Crystal record: KAlSnO4 (P31c)

KAlSnO4 was modelled from KAlSiO4 (P31c) by replacing Si by Sn.

The geometry is from r2SCAN (VASP, 520 eV cutoff) under symmetry constraints. Single-point runs followed with the hybrid PBE0@PBE (GPAW). Values from PBEsol (VASP) and the machine-learned potential MACE-MPA-0 follow a separate relaxation.

Computing times, on virtual CPUs of a shared Intel Xeon server
Method | k-points | One run
r2SCAN (VASP) | 6×6×3 | not given
r2SCAN (GPAW) | 6×6×3 | 15 min on 8 CPUs
PBEsol (VASP) | 6×6×3 | not given
rSCAN (VASP) | 6×6×3 | not given
PBE0@PBE (GPAW) | 3×3×2 | 2.4 min on 4 CPUs
MACE-MPA-0 | n/a | under 1 s on 1 CPU
One run is the wall time to compute the 14-atom cell from scratch, at fixed geometry with those k-points, plus any analysis of its bands, orbitals and charges, which differs between methods.

A machine-learned potential finds that this structure, once disturbed, distorts and gains at least 14 meV per atom.

data_KAlSnO4
_symmetry_space_group_name_H-M 'P31c'
_symmetry_Int_Tables_number 159
_cell_length_a 5.44
_cell_length_b 5.44
_cell_length_c 9.477
_cell_angle_alpha 90
_cell_angle_beta 90
_cell_angle_gamma 120
loop_
_atom_site_label
_atom_site_fract_x
_atom_site_fract_y
_atom_site_fract_z
O1 0.3333 0.6667 0.2458
O2 0.0237 0.661 0.0059
Al1 0.3333 0.6667 0.063
Sn1 0.3333 0.6667 0.4492
K1 0 0 0.2353

Property | Method and value
Band gap (eV) | r2SCAN gives 3.34, PBE0@PBE gives 5.25, PBEsol gives 2.68
Formation energy (eV/atom) | r2SCAN gives −2.313, PBEsol gives −2.140, MACE-MPA-0 gives −2.246
Volume per atom (Å³) | r2SCAN gives 17.35, PBEsol gives 17.39, MACE-MPA-0 gives 18.46
Harmonic-mean electron mass (m_e) | r2SCAN gives 0.476, PBEsol gives 0.456

In r2SCAN the gap is direct; the valence edge is mainly O p; the conduction edge is mainly Sn s, O s and O p.

At 0 K, MACE-MPA-0 finds it unstable, with imaginary vibration at the zone centre (down to 87i cm⁻¹).